Ca2SnTe3 (Immm)

The starting structure is a calculated one from the Alexandria database (agm003429231).

PBEsol: plane-wave DFT (our DFT code), gave the structure
HSE06: hybrid DFT (our DFT code), at the PBEsol geometry
PET-OMAD-S: machine-learned potential, relaxed for itself
r2SCAN: meta-GGA DFT (our DFT code), relaxed for itself

Computing times, on virtual CPUs of a shared AMD EPYC server
Method | k-points | One run
PBEsol (our DFT code) | 6×6×6 | 27 s on 1 CPU
r2SCAN (our DFT code) | 6×6×6 | 41 s on 1 CPU
TASK (VASP) | 6×6×6 | not given
HSEsol (VASP) | 3×3×3 | not given
HSE06 (our DFT code) | 3×3×3 | 41 s on 1 CPU
PET-OMAD-S | n/a | under 1 s on 1 CPU
One run is the wall time to compute the 6-atom cell from scratch, at fixed geometry with those k-points, plus any analysis of its bands, orbitals and charges, which differs between methods.

Spin-orbit coupling is left out of the properties listed below, though the crystal holds Te.

The crystal is orthorhombic (Immm). Its primitive cell in POSCAR format:
Ca2SnTe3
1.0
-4.4558 0 0
0 6.3015 0
2.2279 -3.1508 -6.7199
Ca Sn Te
2 1 3
Direct
0.6658 0.6658 0.3315
0.3342 0.3342 0.6685
0 0 0
0 0.5 0
0.3328 0.8328 0.6656
0.6672 0.1672 0.3344

Ca has 6 Te at 3.15 to 3.16 Å; Sn has 6 Te at 3.15 to 3.16 Å.

Band gap (eV): PBEsol gives 1.14, HSE06 gives 1.47, r2SCAN gives 1.35
Formation energy (eV/atom): PBEsol gives −1.179, PET-OMAD-S gives −1.182, r2SCAN gives −1.346
Volume per atom (Å³): PBEsol gives 31.45, PET-OMAD-S gives 31.36, r2SCAN gives 32.74
Bulk modulus (GPa): PBEsol gives 42, PET-OMAD-S gives 39
Harmonic-mean electron mass (m_e): PBEsol gives 0.123, r2SCAN gives 0.135
Harmonic-mean hole mass (m_e): r2SCAN gives 0.30

In PBEsol the gap is indirect; the valence edge is mainly Te p and Sn s; the conduction edge is mainly Sn p.

At 0 K, PBEsol finds no imaginary vibration at the zone centre, though PBEsol in the program VASP finds it unstable, with imaginary vibration at the zone centre (down to 31i cm⁻¹).